Relaxed structures: SrPt2Zn4

One point defect at a time was put into SrPt2Zn4: Pt vacancy; Sr interstitial. The perfect cell has 28 atoms. Its lattice was held, and the atoms relaxed.

A neutral Pt vacancy in SrPt2Zn4 (P42/mnm), 28-atom cell, relaxed in r2SCAN:
{"group": "Imm2", "cell": {"a": 8.293, "b": 10.919, "c": 10.919}, "sites": [["Pt", "2a", 0, 0, 0.2757], ["Pt", "2b", 0, 0.5, 0.2229], ["Pt", "2b", 0, 0.5, 0.778], ["Pt", "8e", 0.2484, 0.2771, 0.5004], ["Sr", "2a", 0, 0, 0.9906], ["Sr", "2b", 0, 0.5, 0.4974], ["Sr", "4c", 0.2477, 0.5, 0.0002], ["Zn", "4d", 0, 0.2163, 0.3727], ["Zn", "4d", 0, 0.227, 0.6375], ["Zn", "4d", 0, 0.2769, 0.8683], ["Zn", "4d", 0, 0.2791, 0.1295], ["Zn", "8e", 0.2482, 0.1297, 0.7784], ["Zn", "8e", 0.2495, 0.3703, 0.7204]]}

A neutral Pt vacancy in SrPt2Zn4 (P42/mnm), 28-atom cell, relaxed in PBEsol:
{"group": "Imm2", "cell": {"a": 8.268, "b": 10.83, "c": 10.83}, "sites": [["Pt", "2a", 0, 0, 0.7244], ["Pt", "2b", 0, 0.5, 0.2215], ["Pt", "2b", 0, 0.5, 0.7771], ["Pt", "8e", 0.2482, 0.2773, 0.4998], ["Sr", "2a", 0, 0, 0.0085], ["Sr", "2b", 0, 0.5, 0.5021], ["Sr", "4c", 0.2478, 0.5, 0.0002], ["Zn", "4d", 0, 0.2178, 0.6283], ["Zn", "4d", 0, 0.2261, 0.3629], ["Zn", "4d", 0, 0.2771, 0.1308], ["Zn", "4d", 0, 0.2788, 0.8706], ["Zn", "8e", 0.2463, 0.1284, 0.2223], ["Zn", "8e", 0.2495, 0.3698, 0.2787]]}

A neutral Sr interstitial in SrPt2Zn4 (P42/mnm), 28-atom cell, relaxed in r2SCAN:
{"group": "Imm2", "cell": {"a": 8.293, "b": 10.919, "c": 10.919}, "sites": [["Pt", "4c", 0.2401, 0, 0.5337], ["Pt", "4c", 0.2476, 0, 0.9784], ["Pt", "4d", 0, 0.2388, 0.2361], ["Pt", "4d", 0, 0.273, 0.7626], ["Sr", "2a", 0, 0, 0.1683], ["Sr", "2a", 0, 0, 0.7339], ["Sr", "2b", 0, 0.5, 0.266], ["Sr", "4c", 0.1912, 0.5, 0.7807], ["Zn", "4d", 0, 0.1313, 0.4578], ["Zn", "4d", 0, 0.1529, 0.9669], ["Zn", "4d", 0, 0.3723, 0.5411], ["Zn", "4d", 0, 0.3729, 0.0102], ["Zn", "8e", 0.234, 0.2802, 0.3784], ["Zn", "8e", 0.2397, 0.2275, 0.6162]]}

A neutral Sr interstitial in SrPt2Zn4 (P42/mnm), 28-atom cell, relaxed in PBEsol:
{"group": "Imm2", "cell": {"a": 8.268, "b": 10.83, "c": 10.83}, "sites": [["Pt", "4c", 0.2385, 0, 0.9674], ["Pt", "4c", 0.2463, 0, 0.5194], ["Pt", "4d", 0, 0.2406, 0.2676], ["Pt", "4d", 0, 0.2726, 0.7354], ["Sr", "2a", 0, 0, 0.3255], ["Sr", "2a", 0, 0, 0.7652], ["Sr", "2b", 0, 0.5, 0.2334], ["Sr", "4c", 0.1895, 0.5, 0.721], ["Zn", "4d", 0, 0.1324, 0.0433], ["Zn", "4d", 0, 0.1524, 0.529], ["Zn", "4d", 0, 0.3724, 0.9591], ["Zn", "4d", 0, 0.3742, 0.4916], ["Zn", "8e", 0.2334, 0.2806, 0.1222], ["Zn", "8e", 0.2375, 0.2277, 0.8844]]}
